Relaxed structures: Nb2CTe

Films of Nb2CTe with (100) faces were cut to different thicknesses. Each has the bulk's composition, and bare surfaces. Indices refer to the conventional cell of the ordered crystal (Imm2). The in-plane lattice was held at the bulk's, and all atoms relaxed.

Nb2CTe (Imm2), relaxed in PBE (GPAW):
{"group": "Imm2", "cell": {"a": 3.209, "b": 3.33, "c": 12.371}, "sites": [["C", "2b", 0, 0.5, 0.5838], ["Nb", "2a", 0, 0, 0.2146], ["Nb", "2b", 0, 0.5, 0.0301], ["Te", "2a", 0, 0, 0.8395]]}

The (100) surface of Nb2CTe (Imm2), 4.8 Å film, relaxed in PBE (GPAW):
12
Lattice="12.3699 0 0 0 3.3301 0 0 0 16.2138" pbc="T T F"
Te 4.13 1.665 5.88
Nb 8.511 1.665 6.544
Nb 6.373 0 6.73
C 1.408 0 7.302
Nb 3.313 0 8.107
Te 10.256 0 8.107
Nb 0.397 1.665 8.107
C 7.088 1.665 8.107
C 1.408 0 8.911
Nb 6.373 0 9.484
Nb 8.511 1.665 9.67
Te 4.13 1.665 10.334

The (100) surface of Nb2CTe (Imm2), 6.4 Å film, relaxed in PBE (GPAW):
16
Lattice="12.3699 0 0 0 3.3301 0 0 0 17.8208" pbc="T T F"
Nb 8.245 1.665 6.444
Te 3.987 1.665 6.466
Te 10.547 0 6.877
Nb 6.178 0 7.149
C 1.469 0 7.935
Nb 0.279 1.665 8.066
C 7.277 1.665 8.372
Nb 3.284 0 8.841
Nb 9.469 1.665 8.98
C 1.092 0 9.449
Nb 6.464 0 9.755
C 7.654 1.665 9.886
Nb 12.363 1.665 10.672
Te 4.362 1.665 10.943
Nb 2.06 0 11.376
Te 10.172 0 11.354

The (100) surface of Nb2CTe (Imm2), 8.0 Å film, relaxed in PBE (GPAW):
20
Lattice="12.3699 0 0 0 3.3301 0 0 0 19.4277" pbc="T T F"
Te 4.142 1.665 5.876
Nb 8.421 1.665 6.544
Nb 6.299 0 6.884
C 1.102 0 7.079
Te 10.325 0 7.837
Nb 2.879 0 7.948
Nb 0.473 1.665 8.188
C 7.232 1.665 8.206
C 1.438 0 9.714
Nb 6.683 0 9.714
Te 4.311 1.665 9.714
Nb 8.987 1.665 9.714
Nb 0.473 1.665 11.24
C 7.232 1.665 11.221
Nb 2.879 0 11.48
Te 10.325 0 11.591
C 1.102 0 12.349
Nb 6.299 0 12.543
Nb 8.421 1.665 12.883
Te 4.142 1.665 13.551

The (100) surface of Nb2CTe (Imm2), 9.6 Å film, relaxed in PBE (GPAW):
24
Lattice="12.3699 0 0 0 3.3301 0 0 0 21.0346" pbc="T T F"
Te 4.158 1.665 5.933
Nb 8.205 1.665 6.578
C 1.121 0 7.029
Nb 6.214 0 7.204
Te 10.256 0 7.617
Nb 2.868 0 7.964
Nb 0.437 1.665 8.046
C 7.22 1.665 8.434
Nb 9.044 1.665 9.628
C 1.355 0 9.699
Te 4.329 1.665 9.735
Nb 6.69 0 10.061
Nb 0.505 1.665 10.974
Te 10.514 0 11.299
C 7.54 1.665 11.336
Nb 2.859 0 11.407
C 1.035 0 12.6
Nb 6.622 0 12.988
Nb 9.053 1.665 13.071
Te 4.071 1.665 13.417
Nb 0.029 1.665 13.83
C 7.306 1.665 14.005
Nb 2.02 0 14.457
Te 10.343 0 15.102
